Relaxed structures: ScAuGe

In ScAuGe, every Au atom was replaced by In, Hg or Tl. Each began in the structure of ScAuGe, and the atoms and the lattice relaxed within its symmetry.

ScInGe (F-43m), unstable to distortion according to a learned potential, relaxed in r2SCAN (GPAW):
{"group": "F-43m", "cell": {"a": 6.634}, "sites": [["Ge", "4d", 0.25, 0.25, 0.75], ["In", "4b", 0, 0, 0.5], ["Sc", "4c", 0.25, 0.25, 0.25]]}

ScHgGe (F-43m), unstable to distortion according to a learned potential, relaxed in r2SCAN (GPAW):
{"group": "F-43m", "cell": {"a": 6.474}, "sites": [["Ge", "4d", 0.25, 0.25, 0.75], ["Hg", "4b", 0, 0, 0.5], ["Sc", "4c", 0.25, 0.25, 0.25]]}

ScTlGe (F-43m), unstable to distortion according to a learned potential, relaxed in r2SCAN (GPAW):
{"group": "F-43m", "cell": {"a": 6.717}, "sites": [["Ge", "4d", 0.25, 0.25, 0.75], ["Sc", "4c", 0.25, 0.25, 0.25], ["Tl", "4b", 0, 0, 0.5]]}

ScInGe (F-43m), held on the lattice of ScAuGe, relaxed in PBE (VASP):
{"group": "F-43m", "cell": {"a": 6.283}, "sites": [["Ge", "4d", 0.25, 0.25, 0.75], ["In", "4b", 0, 0, 0.5], ["Sc", "4c", 0.25, 0.25, 0.25]]}

ScInGe (F-43m), held on the lattice of ScAuGe, relaxed in r2SCAN (GPAW):
{"group": "F-43m", "cell": {"a": 6.239}, "sites": [["Ge", "4d", 0.25, 0.25, 0.75], ["In", "4b", 0, 0, 0.5], ["Sc", "4c", 0.25, 0.25, 0.25]]}
